Relaxed structures: Hg2ZnTe3

In Hg2ZnTe3, every Zn atom was replaced by Be, Mg or Cd. Each began in the structure of Hg2ZnTe3, and the atoms and the lattice relaxed within its symmetry.

Hg2ZnTe3 (P-3m1), unstable to distortion according to a learned potential, relaxed in r2SCAN (our DFT code):
{"group": "P-3m1", "cell": {"a": 4.213, "c": 10.4}, "sites": [["Hg", "2d", "1/3", "2/3", 0.1715], ["Te", "1a", 0, 0, 0], ["Te", "2d", "1/3", "2/3", 0.6488], ["Zn", "1b", 0, 0, 0.5]]}

Hg2ZnTe3 (P-3m1), unstable to distortion according to a learned potential, relaxed in PBEsol (GPAW):
{"group": "P-3m1", "cell": {"a": 4.157, "c": 10.253}, "sites": [["Hg", "2d", "1/3", "2/3", 0.1725], ["Te", "1a", 0, 0, 0], ["Te", "2d", "1/3", "2/3", 0.6486], ["Zn", "1b", 0, 0, 0.5]]}

Hg2ZnTe3 (P-3m1), unstable to distortion according to a learned potential, relaxed in PBEsol+D3(BJ) (Quantum ESPRESSO):
{"group": "P-3m1", "cell": {"a": 4.098, "c": 10.12}, "sites": [["Hg", "2d", "1/3", "2/3", 0.1728], ["Te", "1a", 0, 0, 0], ["Te", "2d", "1/3", "2/3", 0.6484], ["Zn", "1b", 0, 0, 0.5]]}

Hg2ZnTe3 (P-3m1), unstable to distortion according to a learned potential, relaxed in BEEF-vdW (VASP):
{"group": "P-3m1", "cell": {"a": 4.31, "c": 10.646}, "sites": [["Hg", "2d", "1/3", "2/3", 0.1721], ["Te", "1a", 0, 0, 0], ["Te", "2d", "1/3", "2/3", 0.6467], ["Zn", "1b", 0, 0, 0.5]]}

Hg2ZnTe3 (P-3m1), unstable to distortion according to a learned potential, relaxed in LAK (VASP):
{"group": "P-3m1", "cell": {"a": 4.343, "c": 10.698}, "sites": [["Hg", "2d", "1/3", "2/3", 0.1707], ["Te", "1a", 0, 0, 0], ["Te", "2d", "1/3", "2/3", 0.6441], ["Zn", "1b", 0, 0, 0.5]]}

Hg2ZnTe3 (P-3m1), unstable to distortion according to a learned potential, relaxed in HSE06 (our DFT code):
{"group": "P-3m1", "cell": {"a": 4.192, "c": 10.475}, "sites": [["Hg", "2d", "1/3", "2/3", 0.1717], ["Te", "1a", 0, 0, 0], ["Te", "2d", "1/3", "2/3", 0.6506], ["Zn", "1b", 0, 0, 0.5]]}

Hg2ZnTe3 (P-3m1), unstable to distortion according to a learned potential, relaxed in HISS (our DFT code):
{"group": "P-3m1", "cell": {"a": 4.181, "c": 10.436}, "sites": [["Hg", "2d", "1/3", "2/3", 0.1716], ["Te", "1a", 0, 0, 0], ["Te", "2d", "1/3", "2/3", 0.6511], ["Zn", "1b", 0, 0, 0.5]]}

Hg2ZnTe3 (P-3m1), unstable to distortion according to a learned potential, relaxed in LDA (CP2K):
{"group": "P-3m1", "cell": {"a": 4.14, "c": 10.207}, "sites": [["Hg", "2d", "1/3", "2/3", 0.1723], ["Te", "1a", 0, 0, 0], ["Te", "2d", "1/3", "2/3", 0.6493], ["Zn", "1b", 0, 0, 0.5]]}

Hg2BeTe3 (P-3m1), unstable to distortion according to a learned potential, relaxed in PBEsol (GPAW):
{"group": "P-3m1", "cell": {"a": 4.037, "c": 10.307}, "sites": [["Be", "1b", 0, 0, 0.5], ["Hg", "2d", "1/3", "2/3", 0.1776], ["Te", "1a", 0, 0, 0], ["Te", "2d", "1/3", "2/3", 0.633]]}

Hg2BeTe3 (P-3m1), unstable to distortion according to a learned potential, relaxed in PBEsol+D3(BJ) (Quantum ESPRESSO):
{"group": "P-3m1", "cell": {"a": 3.969, "c": 10.222}, "sites": [["Be", "1b", 0, 0, 0.5], ["Hg", "2d", "1/3", "2/3", 0.1786], ["Te", "1a", 0, 0, 0], ["Te", "2d", "1/3", "2/3", 0.632]]}

Hg2BeTe3 (P-3m1), unstable to distortion according to a learned potential, relaxed in BEEF-vdW (VASP):
{"group": "P-3m1", "cell": {"a": 4.132, "c": 10.823}, "sites": [["Be", "1b", 0, 0, 0.5], ["Hg", "2d", "1/3", "2/3", 0.1788], ["Te", "1a", 0, 0, 0], ["Te", "2d", "1/3", "2/3", 0.6265]]}

Hg2BeTe3 (P-3m1), unstable to distortion according to a learned potential, relaxed in LAK (VASP):
{"group": "P-3m1", "cell": {"a": 4.187, "c": 10.825}, "sites": [["Be", "1b", 0, 0, 0.5], ["Hg", "2d", "1/3", "2/3", 0.1764], ["Te", "1a", 0, 0, 0], ["Te", "2d", "1/3", "2/3", 0.6267]]}

Hg2BeTe3 (P-3m1), unstable to distortion according to a learned potential, relaxed in HSE06 (our DFT code):
{"group": "P-3m1", "cell": {"a": 4.051, "c": 10.517}, "sites": [["Be", "1b", 0, 0, 0.5], ["Hg", "2d", "1/3", "2/3", 0.1776], ["Te", "1a", 0, 0, 0], ["Te", "2d", "1/3", "2/3", 0.6329]]}

Hg2BeTe3 (P-3m1), unstable to distortion according to a learned potential, relaxed in HISS (our DFT code):
{"group": "P-3m1", "cell": {"a": 4.061, "c": 10.42}, "sites": [["Be", "1b", 0, 0, 0.5], ["Hg", "2d", "1/3", "2/3", 0.177], ["Te", "1a", 0, 0, 0], ["Te", "2d", "1/3", "2/3", 0.635]]}

Hg2MgTe3 (P-3m1), unstable to distortion according to a learned potential, relaxed in PBEsol (GPAW):
{"group": "P-3m1", "cell": {"a": 4.24, "c": 10.364}, "sites": [["Hg", "2d", "1/3", "2/3", 0.1663], ["Mg", "1b", 0, 0, 0.5], ["Te", "1a", 0, 0, 0], ["Te", "2d", "1/3", "2/3", 0.6598]]}

Hg2MgTe3 (P-3m1), unstable to distortion according to a learned potential, relaxed in PBEsol+D3(BJ) (Quantum ESPRESSO):
{"group": "P-3m1", "cell": {"a": 4.185, "c": 10.186}, "sites": [["Hg", "2d", "1/3", "2/3", 0.1665], ["Mg", "1b", 0, 0, 0.5], ["Te", "1a", 0, 0, 0], ["Te", "2d", "1/3", "2/3", 0.6587]]}

Hg2MgTe3 (P-3m1), unstable to distortion according to a learned potential, relaxed in BEEF-vdW (VASP):
{"group": "P-3m1", "cell": {"a": 4.38, "c": 10.709}, "sites": [["Hg", "2d", "1/3", "2/3", 0.1673], ["Mg", "1b", 0, 0, 0.5], ["Te", "1a", 0, 0, 0], ["Te", "2d", "1/3", "2/3", 0.6527]]}

Hg2MgTe3 (P-3m1), unstable to distortion according to a learned potential, relaxed in LAK (VASP):
{"group": "P-3m1", "cell": {"a": 4.405, "c": 10.758}, "sites": [["Hg", "2d", "1/3", "2/3", 0.167], ["Mg", "1b", 0, 0, 0.5], ["Te", "1a", 0, 0, 0], ["Te", "2d", "1/3", "2/3", 0.6506]]}

Hg2MgTe3 (P-3m1), unstable to distortion according to a learned potential, relaxed in HSE06 (our DFT code):
{"group": "P-3m1", "cell": {"a": 4.263, "c": 10.53}, "sites": [["Hg", "2d", "1/3", "2/3", 0.1675], ["Mg", "1b", 0, 0, 0.5], ["Te", "1a", 0, 0, 0], ["Te", "2d", "1/3", "2/3", 0.659]]}

Hg2MgTe3 (P-3m1), unstable to distortion according to a learned potential, relaxed in HISS (our DFT code):
{"group": "P-3m1", "cell": {"a": 4.255, "c": 10.506}, "sites": [["Hg", "2d", "1/3", "2/3", 0.1672], ["Mg", "1b", 0, 0, 0.5], ["Te", "1a", 0, 0, 0], ["Te", "2d", "1/3", "2/3", 0.6602]]}

Hg2CdTe3 (P-3m1), unstable to distortion according to a learned potential, relaxed in PBEsol (GPAW):
{"group": "P-3m1", "cell": {"a": 4.245, "c": 10.385}, "sites": [["Cd", "1b", 0, 0, 0.5], ["Hg", "2d", "1/3", "2/3", 0.1659], ["Te", "1a", 0, 0, 0], ["Te", "2d", "1/3", "2/3", 0.6632]]}

Hg2CdTe3 (P-3m1), unstable to distortion according to a learned potential, relaxed in PBEsol+D3(BJ) (Quantum ESPRESSO):
{"group": "P-3m1", "cell": {"a": 4.191, "c": 10.251}, "sites": [["Cd", "1b", 0, 0, 0.5], ["Hg", "2d", "1/3", "2/3", 0.1656], ["Te", "1a", 0, 0, 0], ["Te", "2d", "1/3", "2/3", 0.664]]}

Hg2CdTe3 (P-3m1), unstable to distortion according to a learned potential, relaxed in BEEF-vdW (VASP):
{"group": "P-3m1", "cell": {"a": 4.409, "c": 10.779}, "sites": [["Cd", "1b", 0, 0, 0.5], ["Hg", "2d", "1/3", "2/3", 0.1653], ["Te", "1a", 0, 0, 0], ["Te", "2d", "1/3", "2/3", 0.6612]]}

Hg2CdTe3 (P-3m1), unstable to distortion according to a learned potential, relaxed in LAK (VASP):
{"group": "P-3m1", "cell": {"a": 4.442, "c": 10.875}, "sites": [["Cd", "1b", 0, 0, 0.5], ["Hg", "2d", "1/3", "2/3", 0.1643], ["Te", "1a", 0, 0, 0], ["Te", "2d", "1/3", "2/3", 0.66]]}

Hg2CdTe3 (P-3m1), unstable to distortion according to a learned potential, relaxed in HSE06 (our DFT code):
{"group": "P-3m1", "cell": {"a": 4.277, "c": 10.628}, "sites": [["Cd", "1b", 0, 0, 0.5], ["Hg", "2d", "1/3", "2/3", 0.1655], ["Te", "1a", 0, 0, 0], ["Te", "2d", "1/3", "2/3", 0.6647]]}

Hg2CdTe3 (P-3m1), unstable to distortion according to a learned potential, relaxed in HISS (our DFT code):
{"group": "P-3m1", "cell": {"a": 4.269, "c": 10.578}, "sites": [["Cd", "1b", 0, 0, 0.5], ["Hg", "2d", "1/3", "2/3", 0.1657], ["Te", "1a", 0, 0, 0], ["Te", "2d", "1/3", "2/3", 0.665]]}

Hg2CdTe3 (P-3m1), unstable to distortion according to a learned potential, relaxed in LDA (CP2K):
{"group": "P-3m1", "cell": {"a": 4.23, "c": 10.341}, "sites": [["Cd", "1b", 0, 0, 0.5], ["Hg", "2d", "1/3", "2/3", 0.1655], ["Te", "1a", 0, 0, 0], ["Te", "2d", "1/3", "2/3", 0.6643]]}

Hg2CdTe3 (P-3m1), held on the lattice of Hg2ZnTe3, relaxed in r2SCAN (our DFT code):
{"group": "P-3m1", "cell": {"a": 4.213, "c": 10.401}, "sites": [["Cd", "1b", 0, 0, 0.5], ["Hg", "2d", "1/3", "2/3", 0.1654], ["Te", "1a", 0, 0, 0], ["Te", "2d", "1/3", "2/3", 0.6637]]}

Hg2CdTe3 (P-3m1), held on the lattice of Hg2ZnTe3, relaxed in PBEsol (GPAW):
{"group": "P-3m1", "cell": {"a": 4.157, "c": 10.254}, "sites": [["Cd", "1b", 0, 0, 0.5], ["Hg", "2d", "1/3", "2/3", 0.1662], ["Te", "1a", 0, 0, 0], ["Te", "2d", "1/3", "2/3", 0.6634]]}

Hg2CdTe3 (P-3m1), held on the lattice of Hg2ZnTe3, relaxed in PBEsol+D3(BJ) (Quantum ESPRESSO):
{"group": "P-3m1", "cell": {"a": 4.099, "c": 10.12}, "sites": [["Cd", "1b", 0, 0, 0.5], ["Hg", "2d", "1/3", "2/3", 0.166], ["Te", "1a", 0, 0, 0], ["Te", "2d", "1/3", "2/3", 0.664]]}

Hg2CdTe3 (P-3m1), held on the lattice of Hg2ZnTe3, relaxed in BEEF-vdW (VASP):
{"group": "P-3m1", "cell": {"a": 4.311, "c": 10.647}, "sites": [["Cd", "1b", 0, 0, 0.5], ["Hg", "2d", "1/3", "2/3", 0.1658], ["Te", "1a", 0, 0, 0], ["Te", "2d", "1/3", "2/3", 0.662]]}

Hg2CdTe3 (P-3m1), held on the lattice of Hg2ZnTe3, relaxed in LAK (VASP):
{"group": "P-3m1", "cell": {"a": 4.343, "c": 10.7}, "sites": [["Cd", "1b", 0, 0, 0.5], ["Hg", "2d", "1/3", "2/3", 0.1649], ["Te", "1a", 0, 0, 0], ["Te", "2d", "1/3", "2/3", 0.6614]]}

Hg2CdTe3 (P-3m1), held on the lattice of Hg2ZnTe3, relaxed in HSE06 (our DFT code):
{"group": "P-3m1", "cell": {"a": 4.192, "c": 10.474}, "sites": [["Cd", "1b", 0, 0, 0.5], ["Hg", "2d", "1/3", "2/3", 0.1658], ["Te", "1a", 0, 0, 0], ["Te", "2d", "1/3", "2/3", 0.6648]]}

Hg2CdTe3 (P-3m1), held on the lattice of Hg2ZnTe3, relaxed in HISS (our DFT code):
{"group": "P-3m1", "cell": {"a": 4.181, "c": 10.436}, "sites": [["Cd", "1b", 0, 0, 0.5], ["Hg", "2d", "1/3", "2/3", 0.166], ["Te", "1a", 0, 0, 0], ["Te", "2d", "1/3", "2/3", 0.6651]]}
